Trigonal Cd4Mg2STe5 from first principles

This crystal was built from Cd4Hg2STe5 (P3m1; itself made from CdTe by substitution) by replacing Hg by Mg.

How was it computed?
We optimised the atoms and lattice with plane-wave r2SCAN in our DFT code, keeping the symmetry. For comparison we relaxed it with the hybrid HSE06 (VASP) and PBEsol (our DFT code).

Computing times, on virtual CPUs of a shared AMD EPYC server
Method | k-points | One run
r2SCAN (our DFT code) | 7×7×1 | 70 s on 1 CPU
r2SCAN (VASP) | 7×7×1 | not given
PBEsol (our DFT code) | 7×7×1 | 49 s on 1 CPU
r2SCAN+D3(BJ)-ATM (our DFT code) | 7×7×1 | 60 s on 1 CPU
PBE0-1/3 (VASP) | 4×4×1 | not given
HSE06 (VASP) | 4×4×1 | not given
One run is the wall time to compute the 12-atom cell from scratch, at fixed geometry with those k-points, plus any analysis of its bands, orbitals and charges, which differs between methods. Semilocal runs correct the energies, forces and stresses of PBE0-1/3 (VASP) and HSE06 (VASP) for a coarse k-mesh, and a single run's time leaves them out.

Spin-orbit coupling is left out of the properties listed below, though the crystal holds Te. The formation energy's elemental references include the S8 molecule. The HSE06 k-mesh is coarse, which can put its gap about 0.1 eV off.

What does the calculation predict?
Method | Band gap (eV) | Formation energy (eV/atom) | Volume per atom (Å³) | Bulk modulus (GPa)
r2SCAN | 1.39 | −0.773 | 32.89 | n/a
HSE06 | 1.70 | −0.760 | 32.90 | n/a
PBEsol | 0.86 | −0.578 | 32.07 | 41

In r2SCAN the gap is direct; the valence edge is mainly Te p; the conduction edge is mainly Cd s and Te s. PBE0-1/3 typically makes a semiconductor's gap 1.1 eV too wide. The hybrid PBE0-1/3 in the program VASP disagrees on the band gap, giving 2.89 eV.

What is known of its stability?
At 0 K, r2SCAN finds no imaginary vibration at the zone centre, though PBEsol finds a vibration that is very soft or unstable.

Where are the atoms?
The crystal is trigonal (P3m1). Its primitive cell in extended XYZ format, in Å:
12
Lattice="2.262 -3.9179 0 2.262 3.9179 0 0 0 22.2671" pbc="T T T"
S 2.262 1.306 17.759
Cd 2.262 1.306 3.613
Cd 2.262 -1.306 7.472
Cd 0 0 11.333
Cd 2.262 1.306 15.208
Te 0 0 2.576
Te 2.262 1.306 6.444
Te 2.262 -1.306 10.305
Te 0 0 14.166
Te 2.262 -1.306 21.091
Mg 0 0 22.043
Mg 2.262 -1.306 18.294